Relaxed structures: Cs5CuSb2

Films of Cs5CuSb2 with (11-20) faces were cut to different thicknesses. Each has the bulk's composition, and bare surfaces. Indices refer to the conventional cell of the ordered crystal (R-3m). The in-plane lattice was held at the bulk's, and all atoms relaxed.

The (11-20) surface of Cs5CuSb2 (R-3m), 6.3 Å film, relaxed in HSE06:
16
Lattice="10.631 -0.0003 0 -3.9783 10.5386 0 0 0 16.1739" pbc="T T F"
Cs 0.515 1.963 6.112
Cs 4.877 2.887 6.128
Cs 1.776 7.652 6.128
Cs 6.138 8.575 6.112
Cs -1.989 5.269 6.408
Sb 7.729 0.641 7.463
Sb -1.077 9.897 7.463
Cu 5.315 0 7.712
Cu 3.326 5.269 8.462
Sb 0.912 4.628 8.711
Sb 5.74 5.91 8.711
Cs 0 0 9.766
Cs 3.765 2.382 10.046
Cs 2.887 8.156 10.046
Cs 8.127 3.306 10.062
Cs -1.474 7.232 10.062

The (11-20) surface of Cs5CuSb2 (R-3m), 6.3 Å film, relaxed in PBEsol:
16
Lattice="10.377 0 0 -3.883 10.2862 0 0 0 16.1739" pbc="T T F"
Cs 0.495 1.911 6.102
Cs 5.999 8.375 6.102
Cs 4.706 2.845 6.169
Cs 1.788 7.441 6.169
Cs -1.942 5.143 6.429
Sb 7.555 0.676 7.449
Sb -1.061 9.61 7.449
Cu 5.189 0 7.709
Cu 3.247 5.143 8.465
Sb 0.881 4.467 8.725
Sb 5.613 5.819 8.725
Cs 0 0 9.745
Cs 3.729 2.298 10.005
Cs 2.765 7.988 10.005
Cs 7.941 3.232 10.072
Cs -1.447 7.054 10.072

The (11-20) surface of Cs5CuSb2 (R-3m), 6.3 Å film, relaxed in r2SCAN:
16
Lattice="10.548 -0.0144 0 -3.9613 10.4934 0 0 0 16.1739" pbc="T T F"
Cs 0.498 1.948 6.078
Cs 4.754 2.893 6.143
Cs 1.833 7.586 6.143
Cs 6.089 8.531 6.078
Cs -1.981 5.247 6.426
Sb 7.654 0.678 7.429
Sb -1.067 9.801 7.429
Cu 5.274 -0.007 7.668
Cu 3.293 5.239 8.506
Sb 0.914 4.554 8.745
Sb 5.673 5.925 8.745
Cs 0 0 9.748
Cs 3.814 2.339 10.031
Cs 2.773 8.14 10.031
Cs 8.069 3.285 10.096
Cs -1.483 7.194 10.096

The (11-20) surface of Cs5CuSb2 (R-3m), 9.5 Å film, relaxed in HSE06:
24
Lattice="10.631 -0.0003 0 -3.9783 10.5386 0 0 0 19.3478" pbc="T T F"
Cs 0.512 2.069 5.976
Cs 4.827 3.118 5.983
Cs 1.826 7.42 5.983
Cs 6.141 8.469 5.976
Sb 7.72 0.743 6.557
Sb -1.067 9.795 6.557
Cu 5.315 0 6.663
Cs -1.989 5.269 6.987
Cs 0 0 9.674
Cs 3.771 1.622 9.674
Cs 7.794 2.745 9.674
Sb 0.908 4.455 9.674
Cu 3.326 5.269 9.674
Sb 5.744 6.084 9.674
Cs -1.142 7.794 9.674
Cs 2.882 8.916 9.674
Cs -1.989 5.269 12.361
Cu 5.315 0 12.685
Sb 7.72 0.743 12.79
Sb -1.067 9.795 12.79
Cs 0.512 2.069 13.371
Cs 4.827 3.118 13.365
Cs 1.826 7.42 13.365
Cs 6.141 8.469 13.371

The (11-20) surface of Cs5CuSb2 (R-3m), 12.7 Å film, relaxed in HSE06:
32
Lattice="10.631 -0.0003 0 -3.9783 10.5386 0 0 0 22.5217" pbc="T T F"
Cs 0.594 2.027 5.804
Cs 6.059 8.511 5.804
Cs 4.722 3.299 6.378
Cs 1.93 7.24 6.378
Cu 5.315 0 6.72
Cs -1.989 5.269 6.747
Sb 7.689 0.886 6.813
Sb -1.037 9.653 6.813
Cs 0 0 9.211
Sb 1.003 4.299 9.152
Sb 5.65 6.239 9.152
Cu 3.326 5.269 9.269
Cs 3.824 1.384 9.81
Cs 2.829 9.155 9.81
Cs 7.948 3.038 9.935
Cs -1.296 7.5 9.935
Cs 0.693 2.231 12.587
Cs 5.959 8.308 12.587
Cs 4.818 3.886 12.712
Cs 1.835 6.653 12.712
Cu 5.315 0 13.253
Cs -1.989 5.269 13.311
Sb 7.639 0.97 13.37
Sb -0.986 9.568 13.37
Sb 0.952 4.384 15.708
Sb 5.7 6.155 15.708
Cs 0 0 15.775
Cu 3.326 5.269 15.802
Cs 3.919 1.97 16.144
Cs 2.733 8.568 16.144
Cs 8.048 3.242 16.717
Cs -1.395 7.297 16.717

The (11-20) surface of Cs5CuSb2 (R-3m), 15.9 Å film, relaxed in HSE06:
40
Lattice="10.631 -0.0003 0 -3.9783 10.5386 0 0 0 25.6957" pbc="T T F"
Cs 0.576 2.03 5.811
Cs 6.077 8.509 5.811
Cs 4.749 3.271 6.275
Cs 1.904 7.267 6.275
Cu 5.315 0 6.566
Sb 7.699 0.848 6.626
Sb -1.047 9.691 6.626
Cs -1.989 5.269 6.715
Sb 0.973 4.356 9.348
Sb 5.68 6.182 9.348
Cs 0 0 9.35
Cu 3.326 5.269 9.382
Cs 3.856 1.448 9.691
Cs 7.931 2.966 9.705
Cs -1.278 7.572 9.705
Cs 2.796 9.091 9.691
Cu 5.315 0 12.848
Sb 7.66 0.906 12.848
Cs 0.685 2.209 12.848
Cs 4.781 3.841 12.848
Cs -1.989 5.269 12.848
Cs 1.871 6.697 12.848
Cs 5.968 8.329 12.848
Sb -1.007 9.632 12.848
Cs 3.856 1.448 16.005
Cs 7.931 2.966 15.99
Cs -1.278 7.572 15.99
Cs 2.796 9.091 16.005
Cs 0 0 16.346
Sb 0.973 4.356 16.347
Cu 3.326 5.269 16.313
Sb 5.68 6.182 16.347
Cs -1.989 5.269 18.981
Cu 5.315 0 19.13
Sb 7.699 0.848 19.069
Sb -1.047 9.691 19.069
Cs 4.749 3.271 19.421
Cs 1.904 7.267 19.421
Cs 0.576 2.03 19.885
Cs 6.077 8.509 19.885

The (11-20) surface of Cs5CuSb2 (R-3m), 15.9 Å film, relaxed in PBEsol:
40
Lattice="10.377 0 0 -3.883 10.2862 0 0 0 25.6957" pbc="T T F"
Cs 0.57 2.004 5.962
Cs 5.924 8.282 5.962
Cs 4.594 3.197 6.43
Cs 1.9 7.089 6.43
Cu 5.189 0 6.762
Sb 7.532 0.845 6.767
Cs -1.942 5.143 6.821
Sb -1.038 9.441 6.767
Sb 0.938 4.23 9.423
Sb 5.556 6.056 9.423
Cs 0 0 9.468
Cu 3.247 5.143 9.476
Cs 3.792 1.423 9.771
Cs 7.74 2.912 9.785
Cs -1.246 7.374 9.785
Cs 2.702 8.863 9.771
Cu 5.189 0 12.848
Sb 7.505 0.871 12.848
Cs 0.674 2.186 12.848
Cs 4.655 3.743 12.848
Cs -1.942 5.143 12.848
Cs 1.839 6.543 12.848
Cs 5.82 8.101 12.848
Sb -1.011 9.415 12.848
Cs 3.792 1.423 15.925
Cs 7.74 2.912 15.91
Cs -1.246 7.374 15.91
Cs 2.702 8.863 15.925
Cs 0 0 16.228
Cu 3.247 5.143 16.22
Sb 0.938 4.23 16.272
Sb 5.556 6.056 16.272
Cu 5.189 0 18.934
Sb 7.532 0.845 18.928
Cs -1.942 5.143 18.874
Sb -1.038 9.441 18.928
Cs 4.594 3.197 19.266
Cs 1.9 7.089 19.266
Cs 0.57 2.004 19.733
Cs 5.924 8.282 19.733

The (11-20) surface of Cs5CuSb2 (R-3m), 15.9 Å film, relaxed in r2SCAN:
40
Lattice="10.548 -0.0144 0 -3.9613 10.4934 0 0 0 25.6957" pbc="T T F"
Cs 0.561 2.038 5.839
Cs 6.026 8.441 5.839
Cs 4.632 3.223 6.288
Cs 1.955 7.256 6.288
Cu 5.274 -0.007 6.638
Sb 7.632 0.837 6.643
Sb -1.045 9.642 6.643
Cs -1.981 5.247 6.721
Cs 0 0 9.409
Sb 0.969 4.327 9.364
Cu 3.293 5.239 9.411
Sb 5.617 6.152 9.364
Cs 3.882 1.463 9.706
Cs 7.863 2.95 9.719
Cs -1.277 7.529 9.719
Cs 2.705 9.016 9.706
Cu 5.274 -0.007 12.848
Sb 7.604 0.87 12.848
Cs 0.684 2.227 12.848
Cs 4.688 3.796 12.848
Cs -1.981 5.247 12.848
Cs 1.899 6.683 12.848
Cs 5.903 8.252 12.848
Sb -1.017 9.609 12.848
Cs 3.882 1.463 15.99
Cs 7.863 2.95 15.977
Cs -1.277 7.529 15.977
Cs 2.705 9.016 15.99
Cs 0 0 16.287
Sb 0.969 4.327 16.331
Cu 3.293 5.239 16.284
Sb 5.617 6.152 16.331
Cs -1.981 5.247 18.975
Cu 5.274 -0.007 19.057
Sb 7.632 0.837 19.053
Sb -1.045 9.642 19.053
Cs 4.632 3.223 19.407
Cs 1.955 7.256 19.407
Cs 0.561 2.038 19.856
Cs 6.026 8.441 19.856
